Relaxed structures: InGaSeTe

In InGaSeTe, every In atom was replaced by Na or Tl. Each began in the structure of InGaSeTe, and the atoms and the lattice relaxed within its symmetry.

InGaSeTe (P63mc), relaxed in PBE+D3(BJ) (GPAW):
{"group": "P6_3mc", "cell": {"a": 4.036, "c": 16.738}, "sites": [["Ga", "2b", "1/3", "2/3", 0.1651], ["In", "2b", "1/3", "2/3", 0.3211], ["Se", "2b", "1/3", "2/3", 0.6008], ["Te", "2b", "1/3", "2/3", 0.913]]}

NaGaSeTe (P63mc), unstable to distortion according to a learned potential, relaxed in PBE+D3(BJ) (GPAW):
{"group": "P6_3mc", "cell": {"a": 3.662, "c": 18.779}, "sites": [["Ga", "2b", "1/3", "2/3", 0.1596], ["Na", "2b", "1/3", "2/3", 0.314], ["Se", "2b", "1/3", "2/3", 0.5895], ["Te", "2b", "1/3", "2/3", 0.937]]}

NaGaSeTe (P63mc), held on the lattice of InGaSeTe, relaxed in r2SCAN+D3(BJ) (VASP):
{"group": "P6_3mc", "cell": {"a": 4.034, "c": 17.027}, "sites": [["Ga", "2b", "1/3", "2/3", 0.152], ["Na", "2b", "1/3", "2/3", 0.3223], ["Se", "2b", "1/3", "2/3", 0.5926], ["Te", "2b", "1/3", "2/3", 0.9331]]}

NaGaSeTe (P63mc), held on the lattice of InGaSeTe, relaxed in PBE+D3(BJ) (GPAW):
{"group": "P6_3mc", "cell": {"a": 4.042, "c": 16.706}, "sites": [["Ga", "2b", "1/3", "2/3", 0.1516], ["Na", "2b", "1/3", "2/3", 0.3235], ["Se", "2b", "1/3", "2/3", 0.5881], ["Te", "2b", "1/3", "2/3", 0.9369]]}
